Crystal record: Cr3RuAl4 (P4/mmm)

This crystal was built from Mn3FeAl4 (P4/mmm) by replacing Mn by Cr, then replacing Fe by Ru.

Method
The geometry is from r2SCAN (VASP, 500 eV cutoff) under symmetry constraints. Single-point runs followed with all-electron WC (FLEUR). Values from PBEsol (VASP) and the machine-learned potential PET-OMat-S follow a separate relaxation.

Computing times, on virtual CPUs of a shared Intel Xeon server
Method | k-points | One run
r2SCAN (VASP) | 13×13×3 | not given
PBEsol (VASP) | 13×13×3 | not given
WC (FLEUR) | 13×13×3 | 6.9 min on 4 CPUs
mBEEF (VASP) | 13×13×3 | not given
r2SCAN+rVV10 (VASP) | 13×13×3 | not given
PET-OMat-S | n/a | under 1 s on 1 CPU
PBEsol+DMFT (w2dynamics) | 14×14×4 | not given
One run is the wall time to compute the 8-atom cell from scratch, at fixed geometry with those k-points, plus any analysis of its bands, orbitals and charges, which differs between methods. DMFT's k-points and times are for primitive cells, which can have fewer atoms, and one run covers its bands and all the iterations of its loop.

r2SCAN tends to overstate a metal's moments. Optical values are for the mean permittivity over polarisations, from direct transitions, broadened by 0.1 eV or more, and lack excitons, local fields and phonons. They have a k-mesh of their own (20×20×4), which can leave them a few per cent off. Free electrons have Gaussian fillings of 0.2 eV here, and an assumed damping of 0.1 eV. In tests on known metals, the reflectance of orange or red light was typically 5 points off, but up to 30 in coloured ones such as copper and gold. In tests on known crystals, the index and extinction at 193 nm were typically 0.1 off, and at times 0.6. The density of states is a broadened average over interpolated bands, and can be 20% or more from the value at the Fermi level itself. The spins were started parallel, and another order may lie lower.

Structure
Tetragonal, P4/mmm (No. 123), with a = 3.046 Å, c = 12.070 Å
Al 2h (1/2, 1/2, 0.1245), 2h (1/2, 1/2, 0.3860)
Cr 1a (0, 0, 0), 2g (0, 0, 0.2504)
Ru 1b (0, 0, 1/2)

Properties
Property | r2SCAN | PBEsol | PET-OMat-S | WC
Formation energy (eV/atom) | −0.313 | −0.139 | −0.186 | n/a
Spin moment per atom (μB) | 1.17 | 1.03 | n/a | 1.06
Volume per atom (Å³) | 14.00 | 13.53 | 13.91 | n/a
Reflectance at 589 nm (%) | 47.7 | 52.2 | n/a | n/a
Refractive index at 589 nm | 3.45 | 3.27 | n/a | n/a
Extinction coefficient at 193 nm | 1.89 | 1.91 | n/a | n/a
Bulk modulus (GPa) | n/a | n/a | 125 | n/a
Density of states at E_F (states/eV per atom) | 0.33 | 0.62 | n/a | 0.53

It has no band gap in r2SCAN, and the states at the Fermi level are mainly Cr d. Dynamical mean-field theory (PBEsol+DMFT in w2dynamics; U = 4.5 eV and J = 0.7 eV on Cr d; U = 4.7 eV and J = 0.62 eV on Ru d) describes the paramagnet at 600 K. Such results depend on U and J. The paramagnet is a bad metal, in which d electrons of Cr scatter too strongly to form quasiparticles, so it has no mass enhancement. It has unscreened d moments of up to 3.3 μB.

Stability
At 0 K, PET-OMat-S finds no imaginary vibration in a supercell of 32 atoms.